Relaxed structures from a DFT study of Cl on N's site in BN (F-43m)

They can include metastable forms and reference structures, such as a clean host or a free molecule. Learned potentials proposed many of the starting structures, and made any amorphous part.

A periodic cell (B140ClN139, charge -1, atomic moments summing to 0.5 μB), relaxed in r2SCAN:
280
Lattice="0 -10.829 -7.2194 10.829 7.2194 0 7.2194 0 10.829" pbc="T T T"
Cl 0.911 -9.923 -6.333
N 2.728 -8.096 -6.34
N 9.89 -4.529 -6.345
B 3.617 -9.028 -5.412
B 1.8 -7.209 -5.415
B 5.417 -7.217 -5.415
B 7.216 -5.412 -5.415
B 9.007 -3.602 -5.416
B 10.516 -1.493 -5.112
N 2.754 -9.9 -4.476
N 0.909 -8.077 -4.478
N 4.516 -8.116 -4.516
N 2.707 -6.314 -4.516
N 6.316 -6.314 -4.514
N 4.511 -4.511 -4.514
N 8.113 -4.509 -4.517
N 6.31 -2.706 -4.514
N 9.867 -2.704 -4.478
B 1.81 -9.024 -3.607
B 3.608 -7.221 -3.611
B 7.222 -7.216 -3.609
B 1.801 -5.413 -3.607
B 5.414 -5.414 -3.611
B 9.027 -5.413 -3.609
B 3.609 -3.61 -3.61
B 7.215 -3.606 -3.608
B 10.811 -3.619 -3.61
B 8.998 -1.785 -3.597
B 10.808 0.019 -3.597
N 2.71 -8.116 -2.704
N 6.322 -8.116 -2.708
N 4.512 -6.317 -2.711
N 8.118 -6.316 -2.708
N 2.708 -4.513 -2.709
N 6.314 -4.513 -2.71
N 9.913 -4.514 -2.703
N 4.51 -2.708 -2.708
N 8.101 -2.703 -2.694
N 11.729 -2.708 -2.715
N 6.31 -0.901 -2.705
N 9.915 -0.892 -2.682
N 8.114 0.907 -2.705
N 11.728 0.921 -2.691
B 3.616 -9.022 -1.805
B 5.416 -7.217 -1.808
B 3.61 -5.416 -1.806
B 7.22 -5.414 -1.808
B 10.84 -5.447 -1.825
B 1.806 -3.614 -1.804
B 5.415 -3.612 -1.806
B 9.021 -3.613 -1.808
B 12.637 -3.619 -1.807
B 3.61 -1.808 -1.803
B 7.213 -1.806 -1.8
B 10.826 -1.803 -1.805
B 5.415 -0.003 -1.804
B 9.02 0.005 -1.795
B 12.633 0.005 -1.803
B 7.215 1.807 -1.806
B 10.827 1.815 -1.796
N 4.514 -8.116 -0.902
N 8.116 -8.124 -0.902
N 2.708 -6.315 -0.902
N 6.316 -6.316 -0.906
N 9.907 -6.318 -0.89
N 4.514 -4.517 -0.907
N 8.117 -4.51 -0.904
N 11.729 -4.514 -0.907
N 2.709 -2.713 -0.906
N 6.317 -2.709 -0.905
N 9.925 -2.707 -0.905
N 13.535 -2.7 -0.904
N 0.889 -0.931 -0.94
N 4.515 -0.905 -0.906
N 8.117 -0.9 -0.899
N 11.73 -0.898 -0.903
N 6.315 0.903 -0.902
N 9.923 0.911 -0.896
N 8.117 2.709 -0.901
N 11.731 2.714 -0.897
N 9.918 4.506 -0.909
B 5.412 -9.022 -0.006
B 3.61 -7.216 -0.001
B 7.218 -7.216 -0.007
B 5.416 -5.416 -0.002
B 9.022 -5.412 -0.009
B 12.629 -5.414 -0.015
B 3.619 -3.615 0.001
B 7.221 -3.611 -0.004
B 10.83 -3.614 -0.013
B 14.432 -3.609 -0.012
B 1.813 -1.815 0.005
B 5.422 -1.814 -0.001
B 9.025 -1.805 -0.004
B 12.634 -1.801 -0.006
B 3.618 -0.009 0.001
B 7.22 -0.001 0.001
B 10.829 0.005 0
B 5.415 1.803 -0.001
B 9.024 1.81 0.004
B 12.636 1.808 0.002
B 7.213 3.608 -0.002
B 10.829 3.614 0.007
B 8.996 5.397 -0.012
N 6.315 -8.12 0.897
N 4.513 -6.317 0.9
N 8.118 -6.307 0.892
N 11.73 -6.315 0.897
N 2.71 -4.516 0.898
N 6.324 -4.519 0.899
N 9.926 -4.509 0.897
N 13.531 -4.509 0.895
N 4.547 -2.728 0.889
N 8.124 -2.709 0.9
N 11.73 -2.705 0.897
N 15.329 -2.704 0.889
N 2.754 -0.946 0.874
N 6.324 -0.904 0.899
N 9.926 -0.901 0.9
N 13.534 -0.897 0.9
N 4.514 0.9 0.902
N 8.121 0.905 0.903
N 11.73 0.907 0.903
N 6.313 2.707 0.901
N 9.925 2.712 0.906
N 8.11 4.507 0.899
N 11.733 4.516 0.907
B 7.216 -9.022 1.782
B 5.412 -7.216 1.803
B 9.029 -7.191 1.771
B 3.611 -5.413 1.805
B 7.219 -5.413 1.8
B 10.832 -5.407 1.792
B 5.425 -3.619 1.8
B 9.027 -3.61 1.799
B 12.632 -3.606 1.795
B 16.214 -3.614 1.772
B 3.639 -1.828 1.811
B 7.222 -1.808 1.803
B 10.829 -1.804 1.799
B 14.431 -1.799 1.799
B 5.43 -0.008 1.811
B 9.025 0.001 1.804
B 12.631 0.006 1.803
B 7.22 1.806 1.807
B 10.83 1.813 1.813
B 9.025 3.611 1.814
B 12.642 3.605 1.819
B 10.818 5.411 1.817
B 2.178 -0.392 2.193
N 6.284 -9.934 2.667
N 8.13 -8.088 2.664
N 6.316 -6.315 2.703
N 9.931 -6.305 2.696
N 4.521 -4.52 2.705
N 8.124 -4.514 2.704
N 11.732 -4.507 2.702
N 15.326 -4.513 2.693
N 6.328 -2.716 2.707
N 9.927 -2.706 2.705
N 13.532 -2.703 2.701
N 4.567 -0.91 2.713
N 8.123 -0.904 2.706
N 11.728 -0.901 2.704
N 15.334 -0.898 2.701
N 6.324 0.906 2.708
N 9.923 0.902 2.707
N 13.532 0.905 2.704
N 8.118 2.707 2.708
N 11.729 2.708 2.711
N 9.915 4.51 2.708
N 13.584 4.458 2.681
N 11.641 6.315 2.707
B 12.926 5.683 3.339
B 9.144 -8.897 3.46
B 7.21 -7.207 3.604
B 10.85 -7.196 3.597
B 5.408 -5.412 3.608
B 9.024 -5.411 3.604
B 12.637 -5.407 3.604
B 7.22 -3.613 3.606
B 10.829 -3.608 3.605
B 14.432 -3.605 3.603
B 5.43 -1.809 3.611
B 9.023 -1.805 3.607
B 12.63 -1.8 3.604
B 16.227 -1.795 3.604
B 3.638 -0.006 3.628
B 7.22 -0.003 3.612
B 10.827 0.004 3.608
B 14.43 0.01 3.608
B 5.424 1.808 3.614
B 9.021 1.804 3.614
B 12.629 1.815 3.61
B 10.842 3.626 3.645
B 14.433 3.597 3.61
N 8.118 -6.314 4.509
N 11.738 -6.307 4.508
N 6.316 -4.511 4.508
N 9.927 -4.511 4.509
N 13.534 -4.506 4.508
N 4.513 -2.709 4.512
N 8.124 -2.71 4.511
N 11.729 -2.705 4.509
N 15.332 -2.699 4.506
N 6.326 -0.906 4.519
N 9.925 -0.904 4.51
N 13.528 -0.898 4.507
N 17.099 -0.857 4.495
N 4.547 0.917 4.529
N 8.117 0.897 4.513
N 11.725 0.903 4.511
N 15.32 0.921 4.511
N 9.905 2.69 4.515
N 13.525 2.709 4.513
N 11.667 4.447 4.577
N 13.583 6.343 4.562
B 7.209 -5.405 5.417
B 10.829 -5.411 5.413
B 5.406 -3.609 5.41
B 9.024 -3.611 5.412
B 12.632 -3.607 5.412
B 7.22 -1.808 5.414
B 10.827 -1.804 5.412
B 14.424 -1.793 5.416
B 5.423 0.002 5.42
B 9.022 -0.003 5.412
B 12.628 0.006 5.411
B 16.22 0.022 5.429
B 7.22 1.805 5.414
B 10.822 1.807 5.416
B 14.42 1.819 5.41
B 9.024 3.608 5.415
B 12.595 3.625 5.398
B 14.432 5.412 5.423
N 8.122 -4.512 6.313
N 6.316 -2.711 6.313
N 9.927 -2.709 6.315
N 8.123 -0.907 6.318
N 11.728 -0.904 6.315
N 15.305 -0.889 6.322
N 6.323 0.903 6.322
N 9.921 0.896 6.317
N 13.527 0.907 6.316
N 17.133 0.934 6.323
N 11.725 2.69 6.332
N 15.331 2.714 6.316
N 13.529 4.511 6.318
N 15.347 6.316 6.321
B 7.214 -3.616 7.212
B 9.024 -1.81 7.215
B 12.631 -1.804 7.219
B 7.217 -0.004 7.213
B 10.829 -0.002 7.214
B 14.422 0.007 7.219
B 9.025 1.807 7.21
B 12.63 1.806 7.214
B 16.233 1.819 7.219
B 10.827 3.611 7.208
B 14.426 3.614 7.211
B 16.238 5.411 7.211
N 8.12 -2.719 8.11
N 6.311 -0.91 8.11
N 9.926 -0.906 8.119
N 8.121 0.901 8.115
N 11.738 0.896 8.114
N 9.928 2.711 8.111
N 13.534 2.708 8.12
N 17.141 2.712 8.124
N 15.336 4.513 8.118
B 7.212 -1.832 8.996
B 9.024 -0.002 9.004
B 10.853 1.81 8.993
B 12.636 3.614 9.014
B 16.236 3.608 9.021
B 14.428 5.415 9.013
N 9.955 0.915 9.886
N 11.738 2.713 9.917
N 13.533 4.515 9.922
B 17.92 7.097 10.686

A periodic cell (B140ClN139, charge +1, atomic moments summing to 0.5 μB), relaxed in r2SCAN:
280
Lattice="0 -10.829 -7.2194 10.829 7.2194 0 7.2194 0 10.829" pbc="T T T"
Cl 0.906 -9.922 -6.32
N 2.746 -8.083 -6.306
N 9.893 -4.545 -6.323
B 3.625 -9.019 -5.416
B 1.811 -7.203 -5.417
B 5.417 -7.215 -5.416
B 7.211 -5.418 -5.413
B 8.995 -3.613 -5.411
B 10.67 -1.661 -5.255
N 2.726 -9.942 -4.484
N 0.887 -8.102 -4.485
N 4.513 -8.124 -4.51
N 2.706 -6.315 -4.51
N 6.316 -6.318 -4.509
N 4.511 -4.51 -4.51
N 8.117 -4.513 -4.51
N 6.313 -2.707 -4.509
N 9.893 -2.7 -4.479
B 1.801 -9.027 -3.585
B 3.609 -7.219 -3.611
B 7.219 -7.221 -3.608
B 1.805 -5.41 -3.608
B 5.411 -5.415 -3.609
B 9.02 -5.417 -3.607
B 3.609 -3.609 -3.609
B 7.209 -3.61 -3.604
B 10.824 -3.612 -3.582
B 5.41 -1.804 -3.607
B 8.987 -1.796 -3.574
B 10.816 0.028 -3.578
N 2.704 -8.123 -2.706
N 6.316 -8.122 -2.706
N 4.509 -6.319 -2.707
N 8.121 -6.316 -2.708
N 2.706 -4.512 -2.705
N 6.313 -4.513 -2.706
N 9.924 -4.511 -2.705
N 4.509 -2.708 -2.704
N 8.107 -2.706 -2.695
N 11.728 -2.709 -2.7
N 6.314 -0.903 -2.703
N 9.917 -0.896 -2.694
N 8.118 0.903 -2.704
N 11.73 0.91 -2.697
B 3.61 -9.025 -1.799
B 5.414 -7.219 -1.805
B 3.608 -5.416 -1.804
B 7.217 -5.414 -1.804
B 10.828 -5.417 -1.799
B 1.804 -3.615 -1.805
B 5.412 -3.61 -1.803
B 9.018 -3.606 -1.798
B 12.635 -3.615 -1.794
B 3.609 -1.804 -1.804
B 7.209 -1.803 -1.794
B 10.822 -1.801 -1.792
B 5.416 0.001 -1.807
B 9.016 0.005 -1.793
B 12.632 0.001 -1.798
B 7.217 1.804 -1.805
B 10.825 1.808 -1.797
N 4.51 -8.122 -0.902
N 8.12 -8.121 -0.905
N 2.706 -6.318 -0.901
N 6.314 -6.317 -0.904
N 9.926 -6.312 -0.908
N 4.51 -4.514 -0.901
N 8.12 -4.508 -0.906
N 11.731 -4.512 -0.902
N 2.704 -2.709 -0.899
N 6.311 -2.708 -0.897
N 9.924 -2.705 -0.901
N 13.534 -2.708 -0.902
N 0.887 -0.93 -0.921
N 4.511 -0.904 -0.899
N 8.117 -0.901 -0.897
N 11.729 -0.901 -0.899
N 6.317 0.9 -0.902
N 9.923 0.905 -0.897
N 8.117 2.704 -0.902
N 11.729 2.707 -0.899
N 9.917 4.5 -0.906
B 5.413 -9.024 -0.004
B 3.609 -7.22 0.002
B 7.221 -7.214 -0.005
B 5.415 -5.415 0.001
B 9.024 -5.405 -0.007
B 12.633 -5.417 0.001
B 3.61 -3.617 0.003
B 7.219 -3.609 0.001
B 10.828 -3.607 0.002
B 14.433 -3.613 -0.004
B 1.801 -1.83 0.004
B 5.416 -1.807 0.003
B 9.02 -1.804 0.004
B 12.632 -1.804 0.004
B 3.625 0.001 -0.004
B 7.217 0 0.004
B 10.825 0.001 0.005
B 5.424 1.809 -0.007
B 9.019 1.802 0.004
B 12.632 1.801 0.003
B 7.21 3.601 -0.001
B 10.822 3.598 0
B 8.988 5.379 -0.007
N 6.316 -8.123 0.901
N 4.513 -6.319 0.904
N 8.123 -6.301 0.885
N 11.733 -6.315 0.899
N 2.706 -4.516 0.905
N 6.318 -4.513 0.903
N 9.928 -4.505 0.898
N 13.534 -4.512 0.899
N 4.518 -2.718 0.905
N 8.12 -2.706 0.904
N 11.731 -2.705 0.902
N 15.332 -2.708 0.895
N 2.726 -0.93 0.919
N 6.315 -0.903 0.906
N 9.925 -0.902 0.904
N 13.536 -0.902 0.904
N 4.511 0.903 0.902
N 8.119 0.902 0.906
N 11.73 0.902 0.904
N 6.315 2.704 0.905
N 9.923 2.705 0.905
N 8.108 4.499 0.904
N 11.728 4.504 0.907
B 7.223 -9.019 1.789
B 5.416 -7.219 1.804
B 9.043 -7.196 1.781
B 7.223 -5.411 1.8
B 10.834 -5.4 1.8
B 5.421 -3.617 1.808
B 9.025 -3.607 1.804
B 12.633 -3.607 1.803
B 16.213 -3.622 1.777
B 3.638 -1.838 1.819
B 7.22 -1.805 1.808
B 10.827 -1.804 1.806
B 14.433 -1.805 1.804
B 5.419 -0.002 1.808
B 9.023 -0.002 1.807
B 12.631 -0.001 1.807
B 7.219 1.803 1.807
B 10.826 1.8 1.808
B 14.44 1.801 1.807
B 9.018 3.6 1.807
B 12.636 3.596 1.812
B 10.825 5.386 1.809
B 1.948 -0.159 1.965
N 6.291 -9.942 2.688
N 8.112 -8.084 2.669
N 6.317 -6.317 2.709
N 9.936 -6.288 2.698
N 4.514 -4.516 2.709
N 8.122 -4.51 2.706
N 11.737 -4.505 2.705
N 15.331 -4.519 2.702
N 6.319 -2.71 2.71
N 9.926 -2.706 2.707
N 13.536 -2.706 2.706
N 4.519 -0.91 2.716
N 8.121 -0.903 2.709
N 11.73 -0.902 2.708
N 15.341 -0.904 2.709
N 6.316 0.901 2.709
N 9.925 0.901 2.709
N 13.535 0.901 2.708
N 8.12 2.705 2.71
N 11.73 2.703 2.71
N 9.924 4.508 2.709
N 13.54 4.499 2.717
N 11.738 6.284 2.74
B 9.357 -8.692 3.278
B 7.223 -7.204 3.604
B 10.852 -7.196 3.591
B 5.416 -5.413 3.609
B 9.033 -5.402 3.602
B 12.64 -5.407 3.608
B 7.222 -3.61 3.61
B 10.83 -3.607 3.608
B 14.429 -3.612 3.607
B 5.423 -1.812 3.616
B 9.025 -1.805 3.61
B 12.63 -1.804 3.609
B 16.22 -1.807 3.612
B 3.638 -0.013 3.642
B 7.221 -0.002 3.611
B 10.827 -0.002 3.611
B 14.432 0.001 3.611
B 5.419 1.805 3.612
B 9.023 1.801 3.612
B 12.633 1.801 3.613
B 10.827 3.6 3.615
B 14.444 3.599 3.616
B 12.641 5.378 3.646
N 8.125 -6.317 4.51
N 11.748 -6.3 4.511
N 6.318 -4.515 4.512
N 9.928 -4.509 4.513
N 13.539 -4.508 4.513
N 4.514 -2.712 4.515
N 8.122 -2.708 4.514
N 11.732 -2.706 4.512
N 15.335 -2.708 4.515
N 6.319 -0.905 4.516
N 9.926 -0.904 4.512
N 13.534 -0.903 4.513
N 17.119 -0.883 4.527
N 4.52 0.901 4.523
N 8.121 0.9 4.513
N 11.731 0.901 4.512
N 15.334 0.908 4.512
N 9.925 2.705 4.513
N 13.536 2.705 4.514
N 11.73 4.5 4.523
N 13.54 6.308 4.524
B 7.219 -5.411 5.414
B 10.834 -5.409 5.412
B 5.416 -3.613 5.415
B 9.026 -3.609 5.413
B 12.63 -3.608 5.415
B 7.221 -1.807 5.415
B 10.828 -1.805 5.414
B 14.426 -1.801 5.42
B 5.421 -0.004 5.422
B 9.025 -0.002 5.413
B 12.632 0 5.415
B 16.212 0.028 5.426
B 7.221 1.805 5.414
B 10.83 1.803 5.414
B 14.435 1.808 5.415
B 9.024 3.61 5.414
B 12.635 3.601 5.422
B 14.443 5.406 5.424
N 8.122 -4.516 6.315
N 6.317 -2.712 6.316
N 9.926 -2.708 6.317
N 8.123 -0.904 6.319
N 11.731 -0.905 6.316
N 15.329 -0.898 6.326
N 6.319 0.902 6.32
N 9.928 0.9 6.315
N 13.538 0.903 6.314
N 17.14 0.909 6.323
N 11.735 2.705 6.315
N 15.34 2.707 6.317
N 13.538 4.509 6.319
N 15.342 6.314 6.319
B 7.217 -3.617 7.214
B 9.026 -1.808 7.215
B 7.221 -0.002 7.215
B 10.834 0.001 7.215
B 14.429 0.005 7.226
B 9.032 1.811 7.207
B 12.641 1.804 7.213
B 16.237 1.81 7.223
B 10.833 3.614 7.207
B 14.439 3.607 7.22
B 16.241 5.407 7.214
N 8.12 -2.718 8.115
N 6.312 -0.91 8.115
N 9.925 -0.905 8.121
N 8.124 0.904 8.122
N 11.747 0.902 8.106
N 9.935 2.716 8.092
N 13.541 2.707 8.118
N 17.143 2.705 8.123
N 15.34 4.509 8.121
B 7.208 -1.838 8.997
B 9.03 0.002 9.009
B 10.852 1.822 9.001
B 12.645 3.612 9.019
B 16.236 3.6 9.021
B 14.431 5.41 9.018
N 9.965 0.891 9.888
N 11.759 2.715 9.918
N 13.539 4.514 9.924
B 17.889 7.06 10.687

A periodic cell (B64ClN63, charge +2), relaxed in HSE06:
128
Lattice="-7.2194 0 7.2194 0 7.2194 7.2194 -7.2194 7.2194 0" pbc="T T T"
B -1.831 3.635 1.817
B -3.582 5.386 1.817
B -0.171 1.976 1.976
B -5.242 7.045 1.976
N -2.712 2.71 2.71
N -4.507 4.505 2.71
N -6.306 6.292 2.728
N -8.144 8.131 2.729
B -1.831 1.815 3.637
B -3.607 3.61 3.612
B -0.011 3.636 3.637
B -9.023 5.413 3.61
B -5.402 5.386 3.637
B -1.805 5.412 3.612
B -7.216 7.22 3.636
B -3.582 7.207 3.638
B -5.415 9.021 3.636
N -4.507 2.71 4.505
N -6.315 4.51 4.511
N -2.706 4.511 4.511
N -8.12 6.317 4.511
N -4.507 6.311 4.516
N -9.926 8.121 4.511
N -6.316 8.12 4.515
N -8.125 9.929 4.517
B -3.583 1.814 5.389
B -9.024 3.609 5.414
B -5.403 3.635 5.389
B -1.805 3.61 5.414
B -10.828 5.413 5.414
B -7.216 5.417 5.418
B -3.608 5.412 5.414
B -0.01 5.387 5.389
B -9.019 7.22 5.418
B -5.411 7.216 5.424
B -1.83 7.207 5.389
B -7.221 9.025 5.423
B -3.613 9.021 5.418
B -5.416 10.824 5.418
N -6.307 2.728 6.293
N -8.12 4.512 6.316
N -4.507 4.516 6.312
N -9.925 6.317 6.316
N -6.315 6.316 6.316
N -2.712 6.311 6.311
N -11.709 8.13 6.293
N -8.12 8.121 6.316
N -4.512 8.12 6.316
N -9.92 9.929 6.312
N -6.317 9.925 6.316
N -8.125 11.724 6.312
B -5.245 1.973 7.049
B -0.168 7.048 7.049
B -7.217 3.636 7.221
B -3.583 3.634 7.209
B -9.02 5.417 7.222
B -5.411 5.422 7.217
B -1.83 5.387 7.21
B -10.801 7.219 7.221
B -7.217 7.22 7.221
B -3.617 7.215 7.217
B -9.015 9.025 7.218
B -5.416 9.021 7.221
B -1.831 9.021 7.221
B -7.221 10.819 7.217
B -3.612 10.824 7.221
B -5.415 12.605 7.221
N -8.144 2.729 8.129
N -9.926 4.511 8.12
N -6.316 4.516 8.12
N -11.708 6.293 8.129
N -8.12 6.316 8.121
N -4.512 6.316 8.12
Cl -13.536 8.12 8.125
N -9.921 8.12 8.12
N -6.316 8.12 8.12
N -2.712 8.121 8.12
N -11.708 9.948 8.11
N -8.12 9.924 8.119
N -4.512 9.925 8.121
N -9.926 11.73 8.118
N -6.316 11.725 8.12
N -8.143 13.512 8.11
B -5.416 3.634 9.022
B -7.221 5.422 9.027
B -3.612 5.416 9.022
B -9.015 7.215 9.027
B -5.416 7.22 9.022
B -1.83 7.22 9.022
B -10.802 9.02 9.023
B -7.217 9.021 9.022
B -3.618 9.025 9.027
B -9.02 10.824 9.022
B -5.411 10.819 9.027
B -7.216 12.606 9.022
N -8.125 4.516 9.93
N -9.92 6.311 9.93
N -6.317 6.316 9.924
N -11.707 8.109 9.948
N -8.12 8.12 9.924
N -4.512 8.121 9.924
N -13.546 9.948 9.948
N -9.925 9.924 9.923
N -6.315 9.924 9.924
N -11.732 11.73 9.923
N -8.12 11.729 9.923
N -9.926 13.536 9.923
B -5.416 5.416 10.825
B -7.221 7.215 10.821
B -3.612 7.22 10.826
B -9.02 9.021 10.825
B -5.411 9.025 10.82
B -10.828 10.828 10.829
B -7.216 10.824 10.825
N -8.125 6.311 11.724
N -9.925 8.119 11.73
N -6.316 8.12 11.724
N -11.732 9.924 11.73
N -8.12 9.924 11.729
N -13.536 11.73 11.73
N -9.926 11.73 11.729
N -11.732 13.536 11.729
B -5.415 7.22 12.607
B -7.217 9.021 12.607
N -8.143 8.111 13.512
N -9.926 9.924 13.535
N -11.732 11.729 13.536
N -13.544 13.513 13.512

A periodic cell (B64ClN63, charge +1, net moment 1 μB), relaxed in HSE06:
128
Lattice="-7.2194 0 7.2194 0 7.2194 7.2194 -7.2194 7.2194 0" pbc="T T T"
B -3.611 3.608 0.007
B -3.614 1.808 1.814
B -5.411 3.604 1.814
B -1.825 3.633 1.821
B -3.586 5.393 1.821
B -0.154 1.95 1.965
B -5.269 7.065 1.964
N -2.709 2.712 2.713
N -4.507 4.51 2.713
N -6.307 6.292 2.738
N -8.147 8.131 2.738
B -5.407 1.811 3.606
B -1.826 1.813 3.64
B -7.214 3.61 3.615
B -3.608 3.611 3.613
B -0.007 3.633 3.638
B -9.022 5.416 3.616
B -5.405 5.392 3.64
B -1.804 5.415 3.618
B -10.827 7.224 3.615
B -7.218 7.22 3.639
B -3.586 7.212 3.638
B -5.415 9.023 3.636
N -4.504 2.714 4.492
N -6.314 4.518 4.511
N -2.704 4.514 4.516
N -8.12 6.318 4.518
N -4.507 6.317 4.52
N -9.919 8.125 4.511
N -6.315 8.122 4.52
N -8.121 9.931 4.52
B -5.408 0.005 5.406
B -7.214 1.81 5.406
B -3.593 1.823 5.406
B -9.021 3.612 5.42
B -5.395 3.626 5.407
B -10.826 5.417 5.42
B -7.214 5.417 5.421
B -3.608 5.42 5.422
B -0.008 5.394 5.4
B -9.021 7.224 5.421
B -5.411 7.218 5.427
B -1.825 7.211 5.399
B -7.22 9.027 5.427
B -3.61 9.024 5.423
B -9.017 10.831 5.421
B -5.414 10.828 5.423
N -6.325 2.744 6.286
N -8.12 4.515 6.321
N -4.503 4.539 6.316
N -9.923 6.318 6.321
N -6.316 6.32 6.321
N -2.709 6.317 6.318
N -11.694 8.113 6.285
N -8.118 8.122 6.321
N -4.511 8.123 6.322
N -9.899 9.935 6.316
N -6.315 9.927 6.322
N -8.121 11.729 6.318
B -5.082 2.135 6.899
B -0.157 7.062 7.081
B -7.213 3.627 7.221
B -3.592 3.627 7.21
B -9.018 5.419 7.224
B -5.407 5.426 7.221
B -10.811 7.225 7.22
B -7.216 7.222 7.225
B -3.615 7.218 7.224
B -9.012 9.031 7.22
B -5.414 9.024 7.227
B -1.824 9.023 7.228
B -7.22 10.823 7.224
B -9.045 12.612 7.22
B -5.415 12.614 7.227
N -8.144 2.729 8.137
N -9.925 4.514 8.125
N -6.312 4.516 8.124
N -11.709 6.295 8.137
N -8.119 6.319 8.125
N -4.51 6.32 8.127
Cl -13.53 8.129 8.117
N -9.922 8.125 8.124
N -6.315 8.123 8.126
N -2.71 8.122 8.127
N -8.118 9.928 8.127
N -4.51 9.928 8.126
N -11.691 9.966 8.137
N -9.918 11.739 8.124
N -6.315 11.729 8.127
N -8.147 13.51 8.12
B -5.407 3.627 9.027
B -7.217 5.421 9.03
B -9.017 7.221 9.03
B -5.412 7.222 9.029
B -1.826 7.22 9.032
B -10.811 9.031 9.027
B -7.216 9.026 9.029
B -9.02 10.83 9.027
B -10.827 12.637 9.027
B -7.218 12.612 9.032
N -8.122 4.519 9.933
N -9.919 6.316 9.933
N -6.314 6.319 9.93
N -8.119 8.124 9.93
N -4.51 8.122 9.93
N -9.923 9.928 9.931
N -6.316 9.928 9.93
N -11.729 11.735 9.931
N -8.12 11.732 9.931
N -9.926 13.538 9.931
N -11.71 8.111 9.953
N -13.546 9.948 9.954
B -7.217 7.221 10.83
B -9.019 9.027 10.832
B -10.826 10.831 10.834
B -12.63 12.638 10.832
N -8.122 6.316 11.73
N -9.924 8.123 11.736
N -6.313 8.125 11.733
N -11.731 9.927 11.736
N -8.12 9.927 11.735
N -13.534 11.733 11.736
N -9.925 11.733 11.736
N -11.73 13.537 11.734
N -8.144 8.111 13.52
N -9.925 9.927 13.542
N -11.73 11.732 13.542
N -13.546 13.514 13.521

A periodic cell (B64ClN63), relaxed in HSE06:
128
Lattice="-7.2194 0 7.2194 0 7.2194 7.2194 -7.2194 7.2194 0" pbc="T T T"
B -3.61 3.61 0.009
B -3.613 1.807 1.818
B -5.411 3.605 1.817
B -1.822 3.63 1.82
B -3.589 5.396 1.819
B -0.15 1.94 1.961
B -5.282 7.07 1.959
N -2.705 2.713 2.708
N -4.505 4.514 2.709
N -6.309 6.29 2.74
N -8.147 8.13 2.739
B -5.403 1.816 3.603
B -7.208 3.617 3.623
B -3.608 3.609 3.604
B -0.006 3.628 3.635
B -9.02 5.417 3.616
B -5.41 5.385 3.648
B -1.803 5.415 3.616
B -10.82 7.231 3.623
B -7.221 7.218 3.636
B -3.591 7.214 3.633
B -9.053 9.028 3.647
B -5.417 9.021 3.633
N -4.5 2.718 4.453
N -6.314 4.517 4.512
N -2.702 4.518 4.513
N -8.118 6.318 4.519
N -4.505 6.322 4.517
N -9.919 8.124 4.512
N -6.316 8.122 4.521
N -8.116 9.931 4.517
B -7.218 1.813 5.414
B -9.02 3.611 5.419
B -10.827 5.419 5.42
B -7.207 5.407 5.416
B -3.609 5.429 5.424
B -0.007 5.395 5.403
B -12.623 7.222 5.414
B -9.028 7.231 5.415
B -5.411 7.216 5.426
B -1.822 7.213 5.403
B -7.222 9.026 5.426
B -3.608 9.023 5.422
B -9.009 10.83 5.422
B -5.415 10.829 5.422
B -3.657 1.885 5.469
B -5.33 3.558 5.474
N -6.359 2.729 6.298
N -8.125 4.515 6.321
N -4.497 4.576 6.314
N -9.922 6.315 6.32
N -6.317 6.322 6.319
N -2.705 6.322 6.317
N -11.707 8.082 6.295
N -8.116 8.121 6.321
N -4.51 8.124 6.322
N -9.862 9.941 6.313
N -6.314 9.928 6.322
N -8.118 11.732 6.317
B -5.003 2.216 6.816
B -0.154 7.063 7.093
B -7.215 3.618 7.216
B -3.653 3.566 7.152
B -9.018 5.42 7.221
B -5.402 5.429 7.216
B -10.82 7.223 7.215
B -7.217 7.221 7.222
B -3.612 7.215 7.224
B -9.009 9.036 7.217
B -5.416 9.022 7.228
B -1.821 9.02 7.23
B -7.222 10.826 7.224
B -9.052 12.605 7.226
B -5.418 12.618 7.23
N -8.146 2.727 8.141
N -9.924 4.513 8.126
N -6.31 4.51 8.122
N -11.712 6.293 8.141
N -8.12 6.32 8.126
N -4.509 6.322 8.128
Cl -13.521 8.142 8.107
N -9.929 8.127 8.121
N -6.316 8.123 8.127
N -2.711 8.122 8.128
N -8.115 9.929 8.128
N -4.51 9.926 8.125
N -9.917 11.739 8.127
N -6.315 11.727 8.128
N -8.15 13.509 8.123
N -11.7 9.958 8.167
B -7.213 5.418 9.026
B -9.022 7.225 9.026
B -5.41 7.219 9.03
B -1.824 7.218 9.035
B -10.818 9.037 9.029
B -7.219 9.029 9.031
B -12.62 10.839 9.029
B -9.026 10.838 9.022
B -10.82 12.63 9.021
B -7.22 12.615 9.033
N -8.12 4.52 9.932
N -9.92 6.317 9.933
N -6.316 6.319 9.931
N -8.12 8.123 9.93
N -4.511 8.119 9.927
N -9.921 9.93 9.935
N -6.318 9.928 9.927
N -11.727 11.735 9.935
N -8.118 11.732 9.931
N -9.926 13.537 9.932
N -11.714 8.108 9.953
N -13.549 9.945 9.955
B -7.216 7.224 10.834
B -9.02 9.03 10.831
B -10.826 10.83 10.834
B -12.627 12.638 10.831
N -8.122 6.315 11.73
N -9.925 8.122 11.735
N -6.312 8.126 11.738
N -11.733 9.925 11.738
N -8.123 9.927 11.733
N -13.535 11.733 11.734
N -9.926 11.733 11.737
N -11.729 13.535 11.733
N -8.146 8.105 13.524
N -9.926 9.926 13.544
N -11.733 11.731 13.543
N -13.552 13.511 13.522
